Relaxed structures: Ca3Hg2AsP3

In Ca3Hg2AsP3, every Hg atom was replaced by Ag or Cd. Each began in the structure of Ca3Hg2AsP3, and the atoms and the lattice relaxed within its symmetry.

Ca3Hg2AsP3 (Cm), relaxed in BEEF-vdW (VASP):
{"group": "Cm", "cell": {"a": 15.662, "b": 4.354, "c": 6.795, "beta": 112.97}, "sites": [["As", "2a", 0.486, 0, 0.6563], ["Ca", "2a", 0.0018, 0, 0.0085], ["Ca", "2a", 0.1449, 0, 0.5757], ["Ca", "2a", 0.3497, 0.5, 0.421], ["Hg", "2a", 0.1605, 0.5, 0.9785], ["Hg", "2a", 0.3427, 0, 0.0224], ["P", "2a", 0.0131, 0.5, 0.333], ["P", "2a", 0.2099, 0, 0.2265], ["P", "2a", 0.2913, 0.5, 0.7781]]}

Ca3Hg2AsP3 (Cm), relaxed in LDA (CP2K):
{"group": "Cm", "cell": {"a": 15.105, "b": 4.204, "c": 6.531, "beta": 112.41}, "sites": [["As", "2a", 0.4865, 0, 0.665], ["Ca", "2a", 0.0015, 0, 0.006], ["Ca", "2a", 0.143, 0, 0.584], ["Ca", "2a", 0.3536, 0.5, 0.4126], ["Hg", "2a", 0.1612, 0.5, 0.9809], ["Hg", "2a", 0.3423, 0, 0.0202], ["P", "2a", 0.0113, 0.5, 0.3291], ["P", "2a", 0.2103, 0, 0.2277], ["P", "2a", 0.2902, 0.5, 0.7745]]}

Ca3Ag2AsP3 (Cm), relaxed in PBEsol (our DFT code):
{"group": "Cm", "cell": {"a": 14.921, "b": 4.007, "c": 6.762, "beta": 111.61}, "sites": [["Ag", "2a", 0.1706, 0.5, 0.9726], ["Ag", "2a", 0.3254, 0, 0.0252], ["As", "2a", 0.4967, 0, 0.3271], ["Ca", "2a", 0.1478, 0, 0.5816], ["Ca", "2a", 0.3535, 0.5, 0.4256], ["Ca", "2a", 0.4998, 0.5, 0.9915], ["P", "2a", 0.0068, 0.5, 0.6744], ["P", "2a", 0.2029, 0, 0.2142], ["P", "2a", 0.2965, 0.5, 0.7878]]}

Ca3Ag2AsP3 (Cm), relaxed in BEEF-vdW (VASP):
{"group": "Cm", "cell": {"a": 15.228, "b": 4.117, "c": 6.929, "beta": 111.71}, "sites": [["Ag", "2a", 0.1711, 0.5, 0.9746], ["Ag", "2a", 0.325, 0, 0.0237], ["As", "2a", 0.4981, 0, 0.3318], ["Ca", "2a", 0.1496, 0, 0.5828], ["Ca", "2a", 0.3518, 0.5, 0.4249], ["Ca", "2a", 0.5, 0.5, 0.9894], ["P", "2a", 0.005, 0.5, 0.6706], ["P", "2a", 0.2022, 0, 0.2172], ["P", "2a", 0.2973, 0.5, 0.7851]]}

Ca3Ag2AsP3 (Cm), relaxed in HSE06 (our DFT code):
{"group": "Cm", "cell": {"a": 15.172, "b": 4.036, "c": 6.907, "beta": 111.87}, "sites": [["Ag", "2a", 0.1723, 0.5, 0.9708], ["Ag", "2a", 0.324, 0, 0.0272], ["As", "2a", 0.4948, 0, 0.3314], ["Ca", "2a", 0.0001, 0, 0.9908], ["Ca", "2a", 0.1499, 0, 0.5786], ["Ca", "2a", 0.3514, 0.5, 0.4287], ["P", "2a", 0.0079, 0.5, 0.6702], ["P", "2a", 0.2016, 0, 0.2132], ["P", "2a", 0.298, 0.5, 0.789]]}

Ca3Ag2AsP3 (Cm), relaxed in LDA (CP2K):
{"group": "Cm", "cell": {"a": 14.78, "b": 3.984, "c": 6.687, "beta": 111.6}, "sites": [["Ag", "2a", 0.1704, 0.5, 0.9724], ["Ag", "2a", 0.3256, 0, 0.0252], ["As", "2a", 0.4978, 0, 0.327], ["Ca", "2a", 0.1473, 0, 0.5824], ["Ca", "2a", 0.3542, 0.5, 0.4231], ["Ca", "2a", 0.4997, 0.5, 0.9929], ["P", "2a", 0.0055, 0.5, 0.6756], ["P", "2a", 0.2031, 0, 0.2164], ["P", "2a", 0.2964, 0.5, 0.7851]]}

Ca3Cd2AsP3 (Cm), relaxed in PBEsol (our DFT code):
{"group": "Cm", "cell": {"a": 15.182, "b": 4.204, "c": 6.708, "beta": 112.53}, "sites": [["As", "2a", 0.0077, 0.5, 0.3318], ["Ca", "2a", 0.1462, 0, 0.5709], ["Ca", "2a", 0.357, 0.5, 0.4332], ["Ca", "2a", 0.4991, 0.5, 0.9933], ["Cd", "2a", 0.1652, 0.5, 0.9743], ["Cd", "2a", 0.3323, 0, 0.0238], ["P", "2a", 0.2087, 0, 0.2204], ["P", "2a", 0.29, 0.5, 0.7778], ["P", "2a", 0.4939, 0, 0.6745]]}

Ca3Cd2AsP3 (Cm), relaxed in BEEF-vdW (VASP):
{"group": "Cm", "cell": {"a": 15.548, "b": 4.309, "c": 6.885, "beta": 113.06}, "sites": [["As", "2a", 0.009, 0.5, 0.3387], ["Ca", "2a", 0.1494, 0, 0.564], ["Ca", "2a", 0.3558, 0.5, 0.4384], ["Ca", "2a", 0.4989, 0.5, 0.9923], ["Cd", "2a", 0.1645, 0.5, 0.9707], ["Cd", "2a", 0.3326, 0, 0.0267], ["P", "2a", 0.2084, 0, 0.2173], ["P", "2a", 0.29, 0.5, 0.7791], ["P", "2a", 0.4913, 0, 0.6729]]}

Ca3Cd2AsP3 (Cm), relaxed in HSE06 (our DFT code):
{"group": "Cm", "cell": {"a": 15.432, "b": 4.275, "c": 6.811, "beta": 113.17}, "sites": [["As", "2a", 0.0072, 0.5, 0.3368], ["Ca", "2a", 0.1484, 0, 0.5619], ["Ca", "2a", 0.3561, 0.5, 0.4399], ["Ca", "2a", 0.4991, 0.5, 0.9939], ["Cd", "2a", 0.1653, 0.5, 0.971], ["Cd", "2a", 0.332, 0, 0.0263], ["P", "2a", 0.2086, 0, 0.2144], ["P", "2a", 0.2902, 0.5, 0.7827], ["P", "2a", 0.4932, 0, 0.6731]]}

Ca3Cd2AsP3 (Cm), relaxed in LDA (CP2K):
{"group": "Cm", "cell": {"a": 15.053, "b": 4.162, "c": 6.67, "beta": 112.62}, "sites": [["As", "2a", 0.0076, 0.5, 0.3312], ["Ca", "2a", 0.1454, 0, 0.5709], ["Ca", "2a", 0.3578, 0.5, 0.4318], ["Ca", "2a", 0.4991, 0.5, 0.9943], ["Cd", "2a", 0.1661, 0.5, 0.9747], ["Cd", "2a", 0.3316, 0, 0.0237], ["P", "2a", 0.2088, 0, 0.2238], ["P", "2a", 0.2901, 0.5, 0.7744], ["P", "2a", 0.4935, 0, 0.6752]]}
